Relaxed structures: Cd2TiSnO6

One point defect at a time was put into Cd2TiSnO6: Ti vacancy; Cd vacancy (site 1 of 2); H interstitial. The perfect cell has 40 atoms. Its lattice was held, and the atoms relaxed.

A neutral Ti vacancy in Cd2TiSnO6 (R3), 40-atom cell, spin-polarized, relaxed in r2SCAN (VASP):
{"group": "R3", "cell": {"a": 10.773, "c": 14.963}, "sites": [["Cd", "3a", 0, 0, 0.3643], ["Cd", "3a", 0, 0, 0.6476], ["Cd", "9b", 0.1619, 0.8244, 0.9697], ["Cd", "9b", 0.1645, 0.3366, 0.7013], ["O", "9b", 0.0055, 0.1947, 0.5763], ["O", "9b", 0.023, 0.1632, 0.2408], ["O", "9b", 0.0259, 0.6676, 0.2387], ["O", "9b", 0.031, 0.8492, 0.0909], ["O", "9b", 0.0331, 0.3516, 0.0909], ["O", "9b", 0.1564, 0.6836, 0.0919], ["O", "9b", 0.1665, 0.15, 0.7484], ["O", "9b", 0.167, 0.4697, 0.5813], ["Sn", "3a", 0, 0, 0.1517], ["Sn", "9b", 0, 0.5026, 0.1506], ["Ti", "9b", 0, 0.4971, 0.8483]]}

A neutral Ti vacancy in Cd2TiSnO6 (R3), 40-atom cell, spin-polarized, relaxed in PBEsol (VASP):
{"group": "R3", "cell": {"a": 10.76, "c": 14.883}, "sites": [["Cd", "3a", 0, 0, 0.3669], ["Cd", "3a", 0, 0, 0.6503], ["Cd", "9b", 0.1643, 0.8287, 0.9679], ["Cd", "9b", 0.1686, 0.3414, 0.6962], ["O", "9b", 0.0038, 0.1883, 0.5751], ["O", "9b", 0.0242, 0.6674, 0.2394], ["O", "9b", 0.025, 0.1647, 0.2417], ["O", "9b", 0.03, 0.3498, 0.0915], ["O", "9b", 0.0324, 0.8491, 0.0909], ["O", "9b", 0.1538, 0.6829, 0.0914], ["O", "9b", 0.1601, 0.1561, 0.7499], ["O", "9b", 0.1716, 0.4728, 0.5834], ["Sn", "3a", 0, 0, 0.1521], ["Sn", "9b", 0.1673, 0.8269, 0.484], ["Ti", "9b", 0.1653, 0.3358, 0.1824]]}

A neutral Cd vacancy (site 1 of 2) in Cd2TiSnO6 (R3), 40-atom cell, spin-polarized, relaxed in r2SCAN (VASP):
{"group": "R3", "cell": {"a": 10.773, "c": 14.963}, "sites": [["Cd", "3a", 0, 0, 0.6387], ["Cd", "9b", 0.1674, 0.3351, 0.6987], ["Cd", "9b", 0.171, 0.3435, 0.9696], ["O", "9b", 0.0035, 0.1895, 0.5724], ["O", "9b", 0.004, 0.695, 0.576], ["O", "9b", 0.0242, 0.1687, 0.2371], ["O", "9b", 0.028, 0.3485, 0.0906], ["O", "9b", 0.0293, 0.8478, 0.0915], ["O", "9b", 0.1401, 0.6843, 0.0889], ["O", "9b", 0.1502, 0.1382, 0.7594], ["O", "9b", 0.1696, 0.0237, 0.9089], ["Sn", "3a", 0, 0, 0.1591], ["Sn", "9b", 0.167, 0.3351, 0.4857], ["Ti", "3a", 0, 0, 0.8515], ["Ti", "9b", 0.1662, 0.3337, 0.1828]]}

A neutral Cd vacancy (site 1 of 2) in Cd2TiSnO6 (R3), 40-atom cell, spin-polarized, relaxed in PBEsol (VASP):
{"group": "R3", "cell": {"a": 10.76, "c": 14.883}, "sites": [["Cd", "3a", 0, 0, 0.6364], ["Cd", "9b", 0.1672, 0.8314, 0.6984], ["Cd", "9b", 0.1743, 0.3488, 0.9724], ["O", "9b", 0.004, 0.1921, 0.5742], ["O", "9b", 0.0053, 0.6931, 0.5776], ["O", "9b", 0.0247, 0.1702, 0.2356], ["O", "9b", 0.0284, 0.3473, 0.0888], ["O", "9b", 0.0285, 0.8474, 0.0911], ["O", "9b", 0.1454, 0.6852, 0.0926], ["O", "9b", 0.1489, 0.1373, 0.7584], ["O", "9b", 0.1689, 0.0201, 0.9077], ["Sn", "3a", 0, 0, 0.1572], ["Sn", "9b", 0.1664, 0.3341, 0.4841], ["Ti", "3a", 0, 0, 0.8521], ["Ti", "9b", 0.166, 0.8291, 0.1819]]}

A neutral H interstitial in Cd2TiSnO6 (R3), 40-atom cell, relaxed in r2SCAN (VASP):
41
Lattice="0 6.2199 4.9877 -5.3866 -3.11 4.9877 5.3866 -3.11 4.9877" pbc="T T T"
Ti -0.003 0.036 2.248
O -0.642 -1.389 3.576
O 1.557 0.133 3.598
O -0.903 1.294 3.608
Cd 2.684 -1.566 4.481
Cd -2.621 -1.459 4.507
Cd -0.01 3.127 4.453
Cd 0.056 0.007 5.403
O 3.714 -2.856 6.328
O -1.689 -2.812 6.311
O 1.057 -1.789 6.324
O -4.336 -1.731 6.349
O -2.025 0.002 6.333
O 3.298 -0.041 6.322
O 0.989 1.825 6.321
O 0.65 4.704 6.266
O -1.692 2.936 6.394
Ti -0.011 -3.092 7.219
Ti -2.655 1.486 7.222
Ti 2.659 1.52 7.226
Sn -0.007 3.145 7.644
Sn -2.702 -1.554 7.702
Sn 2.691 -1.567 7.666
O -0.72 -4.515 8.518
O 1.792 2.847 8.547
O 1.543 -2.979 8.586
O -0.885 -1.813 8.577
O 2.027 0.135 8.574
O -3.337 0.176 8.604
O 4.234 1.705 8.562
O -1.181 1.754 8.604
O -3.816 2.948 8.837
Cd 0 0.035 9.385
H -4.31 2.768 9.668
Cd -0.019 -3.074 10.395
Cd 2.684 1.575 10.39
Cd -2.57 1.499 10.511
O -1.635 -0.327 11.229
O 0.597 1.533 11.28
O 1.052 -1.284 11.401
Sn -0.091 0.022 12.557

A neutral H interstitial in Cd2TiSnO6 (R3), 40-atom cell, relaxed in PBEsol (VASP):
41
Lattice="0 6.2125 4.9611 -5.3802 -3.1063 4.9611 5.3802 -3.1063 4.9611" pbc="T T T"
Ti -0.003 0.042 2.218
O -0.648 -1.371 3.554
O 1.545 0.123 3.581
O -0.889 1.293 3.594
Cd -0.01 3.125 4.423
Cd 2.682 -1.562 4.452
Cd -2.627 -1.465 4.479
Cd 0.049 0.009 5.38
O 0.656 4.716 6.208
O 3.712 -2.851 6.286
O -1.684 -2.802 6.269
O 1.052 -1.785 6.282
O -4.335 -1.721 6.313
O -2.027 0.011 6.294
O 3.293 -0.037 6.281
O 0.99 1.826 6.278
O -1.7 2.934 6.364
Ti -0.01 -3.087 7.166
Ti -2.659 1.486 7.185
Ti 2.653 1.517 7.176
Sn 2.687 -1.565 7.638
Sn -0.009 3.144 7.613
Sn -2.699 -1.548 7.677
O -0.721 -4.495 8.475
O 1.532 -2.985 8.542
O -0.871 -1.814 8.537
O 2.021 0.147 8.533
O 4.218 1.695 8.523
O 1.801 2.844 8.503
O -3.333 0.191 8.576
O -1.184 1.746 8.569
O -3.798 2.931 8.792
Cd 0 0.035 9.326
H -4.292 2.689 9.631
Cd -0.02 -3.068 10.345
Cd 2.682 1.574 10.341
Cd -2.548 1.496 10.478
O -1.632 -0.337 11.16
O 0.596 1.537 11.211
O 1.052 -1.286 11.332
Sn -0.091 0.023 12.5
